BeSnZnSe3 (P3m1)

This crystal was modelled from CdSnZnSe3 (P3m1; itself made from CdSe by substitution) by replacing Cd by Be.

The geometry is from PBEsol (VASP, 450 eV cutoff) under symmetry constraints. Single-point runs followed with the hybrid HSE06 (VASP). Values from the machine-learned potential PET-OMat-S follow a separate relaxation.

Computing times, on virtual CPUs of a shared Intel Xeon server
Method | k-points | One run
PBEsol (VASP) | 11×11×4 | not given
r2SCAN (GPAW) | 11×11×4 | 7.4 min on 4 CPUs
HSE06 (VASP) | 10×10×4 | not given
PET-OMat-S | n/a | under 1 s on 1 CPU
One run is the wall time to compute the 6-atom cell from scratch, at fixed geometry with those k-points, plus any analysis of its bands, orbitals and charges, which differs between methods. HSE06 (VASP) takes its exact exchange from every second k-point along each axis.

An atom moved by 0.9 Å as the cell relaxed, so its bonds may not be those that it was built with. A machine-learned potential finds that this structure, once disturbed, distorts and gains at least 133 meV per atom. The HSE06 k-mesh misses a band edge, which was reached by a step of 0.12 eV along the PBEsol bands.

Method | Band gap (eV) | Formation energy (eV/atom) | Volume per atom (Å³) | Harmonic-mean electron mass (m_e)
PBEsol | 0.57 | −0.374 | 23.73 | 0.361
HSE06 | 1.24 | n/a | n/a | n/a
PET-OMat-S | n/a | −0.420 | 28.61 | n/a

In PBEsol the gap is indirect; the valence edge is mainly Se p; the conduction edge is mainly Sn p and Se p. r2SCAN in the program GPAW disagrees on the harmonic-mean electron mass, giving 0.501 m_e. rMS-RPBEl in the program VASP has no result, as its relaxation didn't settle in 14 steps.

At 0 K, PET-OMat-S finds a vibration that is very soft or unstable.

{"space_group": "P3m1 (No. 156)", "abc_angstrom": [3.805, 3.805, 11.358], "angles": [90, 90, 120], "sites": [["Zn", "1a", 0, 0, 0.0498], ["Se", "1b", 0.3333, 0.6667, 0.8354], ["Se", "1a", 0, 0, 0.4123], ["Se", "1c", 0.6667, 0.3333, 0.1204], ["Be", "1b", 0.3333, 0.6667, 0.3896], ["Sn", "1c", 0.6667, 0.3333, 0.6925]]}